Relaxed structures: K2PtBr6

In K2PtBr6, one Br atom in 24 was replaced by S, Se or Te. All runs used one cell of 36 atoms, in which the atoms and the lattice relaxed.

S substituting for Br in K2PtBr6 (Fm-3m), 1 in 24, spin-polarized, relaxed in LDA (VASP):
{"group": "P4mm", "cell": {"a": 10.023, "c": 9.846}, "sites": [["Br", "1a", 0, 0, 0.2463], ["Br", "1a", 0, 0, 0.7486], ["Br", "1b", 0.5, 0.5, 0.7565], ["Br", "2c", 0, 0.5, 0.2494], ["Br", "2c", 0, 0.5, 0.747], ["Br", "4e", 0, 0.2447, 0.9971], ["Br", "4e", 0, 0.2553, 0.4986], ["Br", "4f", 0.2454, 0.5, 0.4949], ["Br", "4f", 0.2551, 0.5, 0.0102], ["K", "4d", 0.2488, 0.2488, 0.2501], ["K", "4d", 0.2521, 0.2521, 0.7506], ["Pt", "1a", 0, 0, 0.9973], ["Pt", "1b", 0.5, 0.5, 0.0128], ["Pt", "2c", 0, 0.5, 0.4975], ["S", "1b", 0.5, 0.5, 0.2442]]}

Se substituting for Br in K2PtBr6 (Fm-3m), 1 in 24, spin-polarized, relaxed in LDA (VASP):
{"group": "P4mm", "cell": {"a": 10.098, "c": 9.727}, "sites": [["Br", "1a", 0, 0, 0.2478], ["Br", "1a", 0, 0, 0.744], ["Br", "1b", 0.5, 0.5, 0.7568], ["Br", "2c", 0, 0.5, 0.2454], ["Br", "2c", 0, 0.5, 0.7489], ["Br", "4e", 0, 0.243, 0.9951], ["Br", "4e", 0, 0.257, 0.4987], ["Br", "4f", 0.2442, 0.5, 0.4896], ["Br", "4f", 0.2571, 0.5, 0.0149], ["K", "4d", 0.2442, 0.2442, 0.2492], ["K", "4d", 0.2539, 0.2539, 0.7501], ["Pt", "1a", 0, 0, 0.9955], ["Pt", "1b", 0.5, 0.5, 0.0169], ["Pt", "2c", 0, 0.5, 0.4966], ["Se", "1b", 0.5, 0.5, 0.267]]}

Te substituting for Br in K2PtBr6 (Fm-3m), 1 in 24, relaxed in LDA (VASP):
{"group": "P4mm", "cell": {"a": 10.604, "c": 8.822}, "sites": [["Br", "1a", 0, 0, 0.2556], ["Br", "1a", 0, 0, 0.6968], ["Br", "1b", 0.5, 0.5, 0.7735], ["Br", "2c", 0, 0.5, 0.2069], ["Br", "2c", 0, 0.5, 0.763], ["Br", "4e", 0, 0.2326, 0.9734], ["Br", "4e", 0, 0.269, 0.4939], ["Br", "4f", 0.246, 0.5, 0.4735], ["Br", "4f", 0.2678, 0.5, 0.0554], ["K", "4d", 0.224, 0.224, 0.2389], ["K", "4d", 0.261, 0.261, 0.7525], ["Pt", "1a", 0, 0, 0.9749], ["Pt", "1b", 0.5, 0.5, 0.0677], ["Pt", "2c", 0, 0.5, 0.4838], ["Te", "1b", 0.5, 0.5, 0.3734]]}
